Relaxed structures: ZrCu2Zn

One point defect at a time was put into ZrCu2Zn: Cu vacancy; Zr-on-Zn antisite; Zr vacancy. The perfect cell has 32 atoms. Its lattice was held, and the atoms relaxed.

ZrCu2Zn (Fm-3m), relaxed in r2SCAN:
{"group": "Fm-3m", "cell": {"a": 6.161}, "sites": [["Cu", "8c", 0.25, 0.25, 0.25], ["Zn", "4b", 0, 0, 0.5], ["Zr", "4a", 0, 0, 0]]}

A neutral Cu vacancy in ZrCu2Zn (Fm-3m), 32-atom cell, relaxed in r2SCAN:
{"group": "F-43m", "cell": {"a": 12.322}, "sites": [["Cu", "4b", 0, 0, 0.5], ["Cu", "4c", 0.25, 0.25, 0.25], ["Cu", "4d", 0.25, 0.25, 0.75], ["Cu", "24f", 0, 0, 0.2533], ["Cu", "24g", 0.0054, 0.25, 0.25], ["Zn", "16e", 0.1258, 0.1258, 0.3742], ["Zn", "16e", 0.1262, 0.1262, 0.8738], ["Zr", "16e", 0.1176, 0.1176, 0.1176], ["Zr", "16e", 0.1259, 0.1259, 0.6259]]}

A neutral Cu vacancy in ZrCu2Zn (Fm-3m), 32-atom cell, relaxed in PBEsol:
{"group": "F-43m", "cell": {"a": 12.247}, "sites": [["Cu", "4b", 0, 0, 0.5], ["Cu", "4c", 0.25, 0.25, 0.25], ["Cu", "4d", 0.25, 0.25, 0.75], ["Cu", "24f", 0, 0, 0.2537], ["Cu", "24g", 0.0055, 0.25, 0.25], ["Zn", "16e", 0.1259, 0.1259, 0.3741], ["Zn", "16e", 0.1261, 0.1261, 0.8739], ["Zr", "16e", 0.1174, 0.1174, 0.1174], ["Zr", "16e", 0.126, 0.126, 0.626]]}

A neutral Zr-on-Zn antisite in ZrCu2Zn (Fm-3m), 32-atom cell, relaxed in r2SCAN:
{"group": "Fm-3m", "cell": {"a": 12.322}, "sites": [["Cu", "32f", 0.1263, 0.1263, 0.3737], ["Cu", "32f", 0.1273, 0.1273, 0.1273], ["Zn", "4a", 0, 0, 0], ["Zn", "24d", 0, 0.25, 0.25], ["Zr", "4b", 0, 0, 0.5], ["Zr", "8c", 0.25, 0.25, 0.25], ["Zr", "24e", 0, 0, 0.2441]]}

A neutral Zr-on-Zn antisite in ZrCu2Zn (Fm-3m), 32-atom cell, relaxed in PBEsol:
{"group": "Fm-3m", "cell": {"a": 12.247}, "sites": [["Cu", "32f", 0.1266, 0.1266, 0.3734], ["Cu", "32f", 0.1271, 0.1271, 0.1271], ["Zn", "4a", 0, 0, 0], ["Zn", "24d", 0, 0.25, 0.25], ["Zr", "4b", 0, 0, 0.5], ["Zr", "8c", 0.25, 0.25, 0.25], ["Zr", "24e", 0, 0, 0.2447]]}

A neutral Zr vacancy in ZrCu2Zn (Fm-3m), 32-atom cell, relaxed in r2SCAN:
{"group": "F-43m", "cell": {"a": 12.322}, "sites": [["Cu", "16e", 0.0793, 0.0793, 0.0793], ["Cu", "16e", 0.1227, 0.1227, 0.3773], ["Cu", "16e", 0.1236, 0.1236, 0.8764], ["Cu", "16e", 0.1283, 0.1283, 0.6283], ["Zn", "4c", 0.25, 0.25, 0.25], ["Zn", "4d", 0.25, 0.25, 0.75], ["Zn", "24f", 0, 0, 0.2549], ["Zr", "4b", 0, 0, 0.5], ["Zr", "24g", 0.0123, 0.25, 0.25]]}

A neutral Zr vacancy in ZrCu2Zn (Fm-3m), 32-atom cell, relaxed in PBEsol:
{"group": "F-43m", "cell": {"a": 12.247}, "sites": [["Cu", "16e", 0.0798, 0.0798, 0.0798], ["Cu", "16e", 0.1226, 0.1226, 0.3774], ["Cu", "16e", 0.1239, 0.1239, 0.8761], ["Cu", "16e", 0.1284, 0.1284, 0.6284], ["Zn", "4c", 0.25, 0.25, 0.25], ["Zn", "4d", 0.25, 0.25, 0.75], ["Zn", "24f", 0, 0, 0.2551], ["Zr", "4b", 0, 0, 0.5], ["Zr", "24g", 0.0122, 0.25, 0.25]]}
